Relaxed structures: MgAs2

In MgAs2, one Mg atom in 8 was replaced by Ca or Sc. All runs used one cell of 24 atoms, in which the atoms and the lattice relaxed.

Ca substituting for Mg in MgAs2 (I4122), 1 in 8, relaxed in r2SCAN:
{"group": "I222", "cell": {"a": 9.294, "b": 11.257, "c": 11.435}, "sites": [["As", "8k", 0.0622, 0.0968, 0.3502], ["As", "8k", 0.065, 0.405, 0.1531], ["As", "8k", 0.1886, 0.4107, 0.3443], ["As", "8k", 0.1964, 0.1064, 0.1643], ["Ca", "2a", 0, 0, 0], ["Mg", "2b", 0, 0.5, 0.5], ["Mg", "4f", 0.2492, 0, 0.5], ["Mg", "8k", 0.1176, 0.2447, 0.7568]]}

Ca substituting for Mg in MgAs2 (I4122), 1 in 8, relaxed in PBEsol:
{"group": "I222", "cell": {"a": 9.296, "b": 11.135, "c": 11.281}, "sites": [["As", "8k", 0.0618, 0.0984, 0.3511], ["As", "8k", 0.0653, 0.4036, 0.1513], ["As", "8k", 0.1882, 0.4094, 0.3458], ["As", "8k", 0.1966, 0.1081, 0.162], ["Ca", "2a", 0, 0, 0], ["Mg", "2b", 0, 0.5, 0.5], ["Mg", "4f", 0.2485, 0, 0.5], ["Mg", "8k", 0.1179, 0.2448, 0.758]]}

Sc substituting for Mg in MgAs2 (I4122), 1 in 8, relaxed in r2SCAN:
{"group": "I222", "cell": {"a": 9.12, "b": 11.222, "c": 11.338}, "sites": [["As", "8k", 0.0619, 0.0972, 0.3526], ["As", "8k", 0.0654, 0.4043, 0.1572], ["As", "8k", 0.1846, 0.1018, 0.1554], ["As", "8k", 0.1929, 0.4064, 0.3516], ["Mg", "2b", 0, 0.5, 0.5], ["Mg", "4f", 0.2475, 0.5, 0], ["Mg", "8k", 0.1227, 0.248, 0.7496], ["Sc", "2a", 0, 0, 0]]}

Sc substituting for Mg in MgAs2 (I4122), 1 in 8, relaxed in PBEsol:
{"group": "I222", "cell": {"a": 9.115, "b": 11.114, "c": 11.167}, "sites": [["As", "8k", 0.0614, 0.0991, 0.3549], ["As", "8k", 0.0665, 0.403, 0.1579], ["As", "8k", 0.1832, 0.1048, 0.1539], ["As", "8k", 0.1953, 0.4054, 0.3551], ["Mg", "2b", 0, 0.5, 0.5], ["Mg", "4f", 0.2463, 0.5, 0], ["Mg", "8k", 0.1226, 0.248, 0.7498], ["Sc", "2a", 0, 0, 0]]}
